Orthorhombic Gd2TiO2S3 from first principles

The starting structure is that of Gd2SnS5 (Pbam), with the S on one of its sites replaced by O, and Sn replaced by Ti.

Method
VASP relaxed the atoms and the lattice in PBE+U, with PBE PAW potentials (O, S, Ti_pv, Gd), a 520 eV cutoff, Gaussian smearing of 0.05 eV, U = 6 eV on Gd f and 2×3×6 k-points along the computed cell's own vectors. The spins are collinear and spin–orbit coupling is left out, so no moment has an orbital part. An atom's moment is the part within a sphere round it, so the atoms' moments needn't add up to the cell's. In a test, a search of spin orders like the one below ended with antiparallel spins for three in four known antiferromagnets, and with parallel ones for seven in eight ferromagnets.

Computing times, on virtual CPUs of a shared server
Method | k-points | Work | Runs | Total CPU time
PBE+U (VASP) | 2×3×6 | 1 cell of 16 atoms, relaxed | 6 | 6.3 h
A total includes any relaxation, mostly from another method's geometry, and further runs for band edges, spin states, other properties or references, whose cells and meshes can differ.

The atoms moved far, or the cell changed much in shape, as it relaxed. So its bonds may not be those of the starting structure. The PBE+U formation energy is against the pure elements, each relaxed by the same method. It includes the fitted corrections of Wang et al. (2021) that the Materials Project uses: −0.687 eV for each O and −0.503 eV for each S. In a test on known compounds, such values lay typically 0.05 eV per atom from measured enthalpies, and over 0.18 in one case of ten. It doesn't show whether the crystal is stable against other compounds.

Results
Property | Method and value
Net spin moment of the 16-atom cell | PBE+U gives 0.00 μB
Formation energy | PBE+U gives −2.704 eV/atom
Volume | PBE+U gives 21.50 Å³ per atom

In PBE+U the state given has antiparallel spins that cancel, and a gap at the computed k-points. Its spins started with sizes of 7 μB on Gd. The crystal was first relaxed from a start with parallel spins, and two other patterns of signs were then tried at that geometry. The lower lay 2 meV per atom of Gd below the first state, so it was relaxed in its turn and is the one given. The first had parallel spins, with a net moment of 28.00 μB for this cell. So small a difference leaves the true order open. The relaxation kept the symmetry of the atoms and their starting spins. Any distortions of under 0.02 Å were then averaged out.

Structure
The crystal is orthorhombic (Pbam). Its 16-atom cell in JSON:
{"lattice_angstrom": [[9.9187, 0.0, 0.0], [0.0, 9.2762, 0.0], [0.0, 0.0, 3.7382]], "species": ["O", "O", "O", "O", "S", "S", "S", "S", "S", "S", "Ti", "Ti", "Gd", "Gd", "Gd", "Gd"], "fractional": [[0.8882, 0.8335, 0.0], [0.1118, 0.1665, 0.0], [0.3882, 0.6665, 0.0], [0.6118, 0.3335, 0.0], [0.0, 0.5, 0.0], [0.8679, 0.1151, 0.5], [0.3679, 0.3849, 0.5], [0.1321, 0.8849, 0.5], [0.5, 0.0, 0.0], [0.6321, 0.6151, 0.5], [0.0, 0.0, 0.0], [0.5, 0.5, 0.0], [0.4071, 0.8005, 0.5], [0.0929, 0.3005, 0.5], [0.5929, 0.1995, 0.5], [0.9071, 0.6995, 0.5]]}

Spin moments in μB, in the same order of atoms:
PBE+U: 0.02 −0.02 −0.02 0.02 0.00 0.00 0.00 0.00 0.00 0.00 0.00 0.00 6.85 6.85 −6.85 −6.85